Relaxed structures: BaCaGa2Si2

One point defect at a time was put into BaCaGa2Si2: Ga-on-Si antisite; Ga vacancy; Ba vacancy. The perfect cell has 36 atoms. Its lattice was held, and the atoms relaxed.

A neutral Ga-on-Si antisite in BaCaGa2Si2 (P63/mmc), 36-atom cell, relaxed in r2SCAN:
{"group": "P31m", "cell": {"a": 7.23, "c": 19.054}, "sites": [["Ba", "3c", 0, 0.6633, 0.4997], ["Ba", "3c", 0, 0.6664, 0.0006], ["Ca", "3c", 0, 0.6653, 0.7491], ["Ca", "3c", 0, 0.6662, 0.2501], ["Ga", "1a", 0, 0, 0.1469], ["Ga", "1a", 0, 0, 0.3541], ["Ga", "1a", 0, 0, 0.6313], ["Ga", "2b", "1/3", "2/3", 0.1463], ["Ga", "2b", "1/3", "2/3", 0.3543], ["Ga", "3c", 0, 0.3329, 0.8564], ["Ga", "3c", 0, 0.3351, 0.6409], ["Si", "1a", 0, 0, 0.8706], ["Si", "2b", "1/3", "2/3", 0.6325], ["Si", "2b", "1/3", "2/3", 0.8705], ["Si", "3c", 0, 0.3331, 0.3709], ["Si", "3c", 0, 0.3333, 0.129]]}

A neutral Ga-on-Si antisite in BaCaGa2Si2 (P63/mmc), 36-atom cell, relaxed in PBEsol:
{"group": "P31m", "cell": {"a": 7.219, "c": 18.481}, "sites": [["Ba", "3c", 0, 0.6632, 0.4995], ["Ba", "3c", 0, 0.6664, 0.0007], ["Ca", "3c", 0, 0.6652, 0.7492], ["Ca", "3c", 0, 0.6669, 0.2501], ["Ga", "1a", 0, 0, 0.1498], ["Ga", "1a", 0, 0, 0.3508], ["Ga", "1a", 0, 0, 0.6291], ["Ga", "2b", "1/3", "2/3", 0.1501], ["Ga", "2b", "1/3", "2/3", 0.3502], ["Ga", "3c", 0, 0.3328, 0.8528], ["Ga", "3c", 0, 0.3351, 0.6444], ["Si", "1a", 0, 0, 0.8724], ["Si", "2b", "1/3", "2/3", 0.6309], ["Si", "2b", "1/3", "2/3", 0.8722], ["Si", "3c", 0, 0.3333, 0.3719], ["Si", "3c", 0, 0.3334, 0.1283]]}

A neutral Ga-on-Si antisite in BaCaGa2Si2 (P63/mmc), 36-atom cell, relaxed in r2SCAN+SOC:
{"group": "P31m", "cell": {"a": 7.231, "c": 19.05}, "sites": [["Ba", "3c", 0, 0.6633, 0.4997], ["Ba", "3c", 0, 0.6664, 0.0006], ["Ca", "3c", 0, 0.6654, 0.7491], ["Ca", "3c", 0, 0.6663, 0.2501], ["Ga", "1a", 0, 0, 0.1471], ["Ga", "1a", 0, 0, 0.3539], ["Ga", "1a", 0, 0, 0.6312], ["Ga", "2b", "1/3", "2/3", 0.1466], ["Ga", "2b", "1/3", "2/3", 0.354], ["Ga", "3c", 0, 0.3329, 0.8564], ["Ga", "3c", 0, 0.3352, 0.641], ["Si", "1a", 0, 0, 0.8707], ["Si", "2b", "1/3", "2/3", 0.6324], ["Si", "2b", "1/3", "2/3", 0.8705], ["Si", "3c", 0, 0.3331, 0.3711], ["Si", "3c", 0, 0.3333, 0.1289]]}

A neutral Ga vacancy in BaCaGa2Si2 (P63/mmc), 36-atom cell, relaxed in r2SCAN:
{"group": "P31m", "cell": {"a": 7.23, "c": 19.054}, "sites": [["Ba", "3c", 0, 0.6681, 0.4981], ["Ba", "3c", 0, 0.6736, 0.0079], ["Ca", "3c", 0, 0.667, 0.7513], ["Ca", "3c", 0, 0.6842, 0.2396], ["Ga", "1a", 0, 0, 0.3608], ["Ga", "2b", "1/3", "2/3", 0.1397], ["Ga", "2b", "1/3", "2/3", 0.3494], ["Ga", "3c", 0, 0.3338, 0.648], ["Ga", "3c", 0, 0.334, 0.8551], ["Si", "1a", 0, 0, 0.6286], ["Si", "1a", 0, 0, 0.873], ["Si", "2b", "1/3", "2/3", 0.6273], ["Si", "2b", "1/3", "2/3", 0.8752], ["Si", "3c", 0, 0.3346, 0.3678], ["Si", "3c", 0, 0.336, 0.1337]]}

A neutral Ga vacancy in BaCaGa2Si2 (P63/mmc), 36-atom cell, relaxed in PBEsol:
{"group": "P31m", "cell": {"a": 7.219, "c": 18.481}, "sites": [["Ba", "3c", 0, 0.6674, 0.4988], ["Ba", "3c", 0, 0.6732, 0.0065], ["Ca", "3c", 0, 0.6671, 0.7512], ["Ca", "3c", 0, 0.6865, 0.2406], ["Ga", "1a", 0, 0, 0.3624], ["Ga", "2b", "1/3", "2/3", 0.141], ["Ga", "2b", "1/3", "2/3", 0.3471], ["Ga", "3c", 0, 0.3338, 0.6507], ["Ga", "3c", 0, 0.3341, 0.8524], ["Si", "1a", 0, 0, 0.6285], ["Si", "1a", 0, 0, 0.8728], ["Si", "2b", "1/3", "2/3", 0.6275], ["Si", "2b", "1/3", "2/3", 0.8752], ["Si", "3c", 0, 0.3339, 0.1331], ["Si", "3c", 0, 0.3349, 0.3685]]}

A neutral Ga vacancy in BaCaGa2Si2 (P63/mmc), 36-atom cell, relaxed in r2SCAN+SOC:
{"group": "P31m", "cell": {"a": 7.231, "c": 19.05}, "sites": [["Ba", "3c", 0, 0.668, 0.4982], ["Ba", "3c", 0, 0.6736, 0.0078], ["Ca", "3c", 0, 0.667, 0.7513], ["Ca", "3c", 0, 0.6841, 0.2397], ["Ga", "1a", 0, 0, 0.3606], ["Ga", "2b", "1/3", "2/3", 0.1396], ["Ga", "2b", "1/3", "2/3", 0.3494], ["Ga", "3c", 0, 0.3338, 0.6481], ["Ga", "3c", 0, 0.334, 0.855], ["Si", "1a", 0, 0, 0.6286], ["Si", "1a", 0, 0, 0.873], ["Si", "2b", "1/3", "2/3", 0.6274], ["Si", "2b", "1/3", "2/3", 0.8753], ["Si", "3c", 0, 0.3346, 0.3679], ["Si", "3c", 0, 0.336, 0.1336]]}

A neutral Ba vacancy in BaCaGa2Si2 (P63/mmc), 36-atom cell, relaxed in r2SCAN:
{"group": "P-31m", "cell": {"a": 7.23, "c": 19.054}, "sites": [["Ba", "1b", 0, 0, 0.5], ["Ba", "2c", "1/3", "2/3", 0], ["Ba", "2d", "1/3", "2/3", 0.5], ["Ca", "2e", 0, 0, 0.2508], ["Ca", "4h", "1/3", "2/3", 0.251], ["Ga", "6k", 0, 0.3334, 0.3521], ["Ga", "6k", 0, 0.3336, 0.1499], ["Si", "6k", 0, 0.3332, 0.8698], ["Si", "6k", 0, 0.3334, 0.6274]]}

A neutral Ba vacancy in BaCaGa2Si2 (P63/mmc), 36-atom cell, relaxed in PBEsol:
{"group": "P-31m", "cell": {"a": 7.219, "c": 18.481}, "sites": [["Ba", "1b", 0, 0, 0.5], ["Ba", "2c", "1/3", "2/3", 0], ["Ba", "2d", "1/3", "2/3", 0.5], ["Ca", "2e", 0, 0, 0.2505], ["Ca", "4h", "1/3", "2/3", 0.2508], ["Ga", "6k", 0, 0.3333, 0.3498], ["Ga", "6k", 0, 0.334, 0.1522], ["Si", "6k", 0, 0.3329, 0.8708], ["Si", "6k", 0, 0.3334, 0.6269]]}

A neutral Ba vacancy in BaCaGa2Si2 (P63/mmc), 36-atom cell, relaxed in r2SCAN+SOC:
{"group": "P-31m", "cell": {"a": 7.231, "c": 19.05}, "sites": [["Ba", "1b", 0, 0, 0.5], ["Ba", "2c", "1/3", "2/3", 0], ["Ba", "2d", "1/3", "2/3", 0.5], ["Ca", "2e", 0, 0, 0.2508], ["Ca", "4h", "1/3", "2/3", 0.2509], ["Ga", "6k", 0, 0.3334, 0.3522], ["Ga", "6k", 0, 0.3336, 0.1497], ["Si", "6k", 0, 0.3333, 0.8697], ["Si", "6k", 0, 0.3334, 0.6274]]}
